Relaxed structures: WMoO6

Biaxial strain was applied to a sheet of WMoO6 in its plane. Positive strain is tensile. Only the atoms relaxed in the strained cells.

A sheet of WMoO6, -0.75% biaxial strain in its plane, relaxed in PBE (Quantum ESPRESSO):
8
Lattice="3.7472 0 0 0 3.7092 0 0 0 19.355" pbc="T T F"
O 0 1.855 6.404
W 0 1.855 8.096
O 1.874 1.855 8.422
O 0 0 8.642
O 0 1.855 10.729
O 1.874 0 10.97
Mo 0 0 11.277
O 0 0 12.951

A sheet of WMoO6, +0.75% biaxial strain in its plane, relaxed in PBE (Quantum ESPRESSO):
8
Lattice="3.8038 0 0 0 3.7653 0 0 0 19.355" pbc="T T F"
O 0 1.883 6.463
W 0 1.883 8.155
O 1.902 1.883 8.436
O 0 0 8.669
O 0 1.883 10.7
O 1.902 0 10.956
Mo 0 0 11.219
O 0 0 12.892
